Trigonal KBiF6 from first principles

This crystal was derived from CsUF6 (R-3) by replacing Cs by K, then replacing U by Bi.

How was it computed?
PBEsol: plane-wave DFT (our DFT code), gave the structure
HSE06: hybrid DFT (our DFT code), relaxed for itself
SevenNet-l3i5: machine-learned potential, relaxed for itself

Computing times, on virtual CPUs of a shared AMD EPYC server
Method | k-points | One run
PBEsol (our DFT code) | 5×5×5 | 10 s on 1 CPU
r2SCAN (VASP) | 5×5×5 | not given
HISS (our DFT code) | 3×3×3 | 72 s on 1 CPU
HSE06 (our DFT code) | 3×3×3 | 58 s on 1 CPU
SevenNet-l3i5 | n/a | under 1 s on 1 CPU
One run is the wall time to compute the 8-atom cell from scratch, at fixed geometry with those k-points, plus any analysis of its bands, orbitals and charges, which differs between methods. Semilocal runs correct the energies, forces and stresses of HISS (our DFT code) and HSE06 (our DFT code) for a coarse k-mesh, and a single run's time leaves them out.

Spin-orbit coupling is left out of the properties listed below, though the crystal holds Bi. The HSE06 k-mesh is coarse, which can put its gap about 0.05 eV off.

Where are the atoms?
The crystal is trigonal (R-3). Its primitive cell in JSON:
{"lattice_angstrom": [[3.8277, 2.2099, 2.5611], [-3.8277, 2.2099, 2.5611], [0.0, -4.4198, 2.5611]], "species": ["F", "F", "F", "F", "F", "F", "K", "Bi"], "fractional": [[0.9237, 0.3276, 0.2237], [0.3276, 0.2237, 0.9237], [0.7763, 0.0763, 0.6724], [0.6724, 0.7763, 0.0763], [0.0763, 0.6724, 0.7763], [0.2237, 0.9237, 0.3276], [0.5, 0.5, 0.5], [0.0, 0.0, 0.0]]}

What does the calculation predict?
Band gap (eV): PBEsol gives 3.05, HSE06 gives 5.48
Formation energy (eV/atom): PBEsol gives −2.205, HSE06 gives −2.247, SevenNet-l3i5 gives −2.244
Volume per atom (Å³): PBEsol gives 16.25, HSE06 gives 16.95, SevenNet-l3i5 gives 17.41
Bulk modulus (GPa): PBEsol gives 13, HSE06 gives 12, SevenNet-l3i5 gives 14

In PBEsol the gap is direct; the valence edge is mainly F p; the conduction edge is mainly F p and Bi s.

What has been measured?
A sample of this composition has been made, with a cell that fits P-4c2 (quoted by Mazej et al., 2007).

What is known of its stability?
At 0 K, PBEsol finds no imaginary vibration at the zone centre, though SevenNet-l3i5 finds a vibration that is very soft or unstable.